Relaxed structures: AlBNP

In AlBNP, every P atom was replaced by As or Sb. Each began in the structure of AlBNP, and the atoms and the lattice relaxed within its symmetry.

AlBNP (P-6m2), unstable to distortion according to a learned potential, relaxed in LDA (GPAW):
{"group": "P-6m2", "cell": {"a": 3.144, "c": 7.057}, "sites": [["Al", "1e", "2/3", "1/3", 0], ["B", "1b", 0, 0, 0.5], ["N", "1a", 0, 0, 0], ["P", "1d", "1/3", "2/3", 0.5]]}

AlBNP (P-6m2), unstable to distortion according to a learned potential, relaxed in optB88-vdW (CP2K):
{"group": "P-6m2", "cell": {"a": 3.164, "c": 7.415}, "sites": [["Al", "1e", "2/3", "1/3", 0], ["B", "1b", 0, 0, 0.5], ["N", "1a", 0, 0, 0], ["P", "1d", "1/3", "2/3", 0.5]]}

AlBNAs (P-6m2), unstable to distortion according to a learned potential, relaxed in optB88-vdW (CP2K):
{"group": "P-6m2", "cell": {"a": 3.261, "c": 7.566}, "sites": [["Al", "1e", "2/3", "1/3", 0], ["As", "1d", "1/3", "2/3", 0.5], ["B", "1b", 0, 0, 0.5], ["N", "1a", 0, 0, 0]]}

AlBNSb (P-6m2), unstable to distortion according to a learned potential, relaxed in LDA (GPAW):
{"group": "P-6m2", "cell": {"a": 3.426, "c": 7.495}, "sites": [["Al", "1e", "2/3", "1/3", 0], ["B", "1b", 0, 0, 0.5], ["N", "1a", 0, 0, 0], ["Sb", "1d", "1/3", "2/3", 0.5]]}

AlBNSb (P-6m2), unstable to distortion according to a learned potential, relaxed in optB88-vdW (CP2K):
{"group": "P-6m2", "cell": {"a": 3.477, "c": 7.886}, "sites": [["Al", "1e", "2/3", "1/3", 0], ["B", "1b", 0, 0, 0.5], ["N", "1a", 0, 0, 0], ["Sb", "1d", "1/3", "2/3", 0.5]]}

AlBNAs (P-6m2), held on the lattice of AlBNP, relaxed in optB88-vdW (CP2K):
{"group": "P-6m2", "cell": {"a": 3.164, "c": 7.415}, "sites": [["Al", "1e", "2/3", "1/3", 0], ["As", "1d", "1/3", "2/3", 0.5], ["B", "1b", 0, 0, 0.5], ["N", "1a", 0, 0, 0]]}
